Relaxed structures: In3P2As

One point defect at a time was put into In3P2As: In-on-P antisite (site 2 of 2); As vacancy. The perfect cell has 24 atoms. Its lattice was held, and the atoms relaxed.

A neutral In-on-P antisite (site 2 of 2) in In3P2As (P3m1), 24-atom cell, relaxed in r2SCAN:
{"group": "P3m1", "cell": {"a": 8.446, "c": 10.35}, "sites": [["As", "1b", "1/3", "2/3", 0.9079], ["As", "3d", 0.3399, 0.1699, 0.9226], ["In", "1a", 0, 0, 0.3151], ["In", "1a", 0, 0, 0.575], ["In", "1b", "1/3", "2/3", 0.6581], ["In", "1c", "2/3", "1/3", 0.0215], ["In", "3d", 0.0027, 0.5013, 0.3317], ["In", "3d", 0.1689, 0.3378, 0.0016], ["In", "3d", 0.3524, 0.1762, 0.6714], ["P", "1c", "2/3", "1/3", 0.2641], ["P", "3d", 0.001, 0.5005, 0.5794], ["P", "3d", 0.1691, 0.3382, 0.2461]]}

A neutral In-on-P antisite (site 2 of 2) in In3P2As (P3m1), 24-atom cell, relaxed in PBE:
{"group": "P3m1", "cell": {"a": 8.532, "c": 10.459}, "sites": [["As", "1c", "2/3", "1/3", 0.9087], ["As", "3d", 0.1634, 0.3268, 0.9224], ["In", "1a", 0, 0, 0.0217], ["In", "1b", "1/3", "2/3", 0.3154], ["In", "1b", "1/3", "2/3", 0.5766], ["In", "1c", "2/3", "1/3", 0.6584], ["In", "3d", 0.1559, 0.3119, 0.6708], ["In", "3d", 0.3361, 0.168, 0.3312], ["In", "3d", 0.5021, 0.0041, 0.0022], ["P", "1a", 0, 0, 0.264], ["P", "3d", 0.3349, 0.1674, 0.5786], ["P", "3d", 0.5021, 0.0041, 0.2466]]}

A neutral As vacancy in In3P2As (P3m1), 24-atom cell, spin-polarized, relaxed in r2SCAN:
{"group": "P3m1", "cell": {"a": 8.446, "c": 10.35}, "sites": [["As", "3d", 0.5044, 0.0089, 0.9239], ["In", "1a", 0, 0, 0.6329], ["In", "1b", "1/3", "2/3", 0.999], ["In", "1c", "2/3", "1/3", 0.3242], ["In", "3d", 0.167, 0.3341, 0.3346], ["In", "3d", 0.2904, 0.1452, 0.0003], ["In", "3d", 0.5037, 0.0074, 0.6702], ["P", "1b", "1/3", "2/3", 0.2526], ["P", "1c", "2/3", "1/3", 0.5764], ["P", "3d", 0.1696, 0.3391, 0.586], ["P", "3d", 0.3291, 0.1645, 0.2515]]}

A neutral As vacancy in In3P2As (P3m1), 24-atom cell, spin-polarized, relaxed in PBE:
{"group": "P3m1", "cell": {"a": 8.532, "c": 10.459}, "sites": [["As", "3d", 0.5043, 0.0086, 0.9233], ["In", "1a", 0, 0, 0.6315], ["In", "1b", "1/3", "2/3", 0.9993], ["In", "1c", "2/3", "1/3", 0.3254], ["In", "3d", 0.1671, 0.3341, 0.3345], ["In", "3d", 0.2925, 0.1463, 0.0017], ["In", "3d", 0.5035, 0.007, 0.6692], ["P", "1b", "1/3", "2/3", 0.2525], ["P", "1c", "2/3", "1/3", 0.577], ["P", "3d", 0.1697, 0.3395, 0.5852], ["P", "3d", 0.3295, 0.1647, 0.2522]]}
